Relaxed structures: SrMn2P2

In SrMn2P2, every P atom was replaced by As or Sb. Each began in the structure of SrMn2P2, and the atoms and the lattice relaxed within its symmetry.

SrMn2P2 (P-3m1), spin-polarized, relaxed in PBEsol (GPAW):
{"group": "P-3m1", "cell": {"a": 3.777, "c": 7.063}, "sites": [["Mn", "2d", "1/3", "2/3", 0.611], ["P", "2d", "1/3", "2/3", 0.295], ["Sr", "1a", 0, 0, 0]]}

SrMn2As2 (P-3m1), spin-polarized, not the ground state, relaxed in PBEsol (GPAW):
{"group": "P-3m1", "cell": {"a": 3.948, "c": 7.271}, "sites": [["As", "2d", "1/3", "2/3", 0.2842], ["Mn", "2d", "1/3", "2/3", 0.6092], ["Sr", "1a", 0, 0, 0]]}

SrMn2Sb2 (P-3m1), spin-polarized, not the ground state, relaxed in PBEsol (GPAW) (doubtful):
{"group": "P-3m1", "cell": {"a": 4.237, "c": 7.902}, "sites": [["Mn", "2d", "1/3", "2/3", 0.6035], ["Sb", "2d", "1/3", "2/3", 0.2753], ["Sr", "1a", 0, 0, 0]]}

SrMn2As2 (P-3m1), held on the lattice of SrMn2P2, spin-polarized, relaxed in PBEsol (GPAW):
{"group": "P-3m1", "cell": {"a": 3.777, "c": 7.063}, "sites": [["As", "2d", "1/3", "2/3", 0.2779], ["Mn", "2d", "1/3", "2/3", 0.6065], ["Sr", "1a", 0, 0, 0]]}
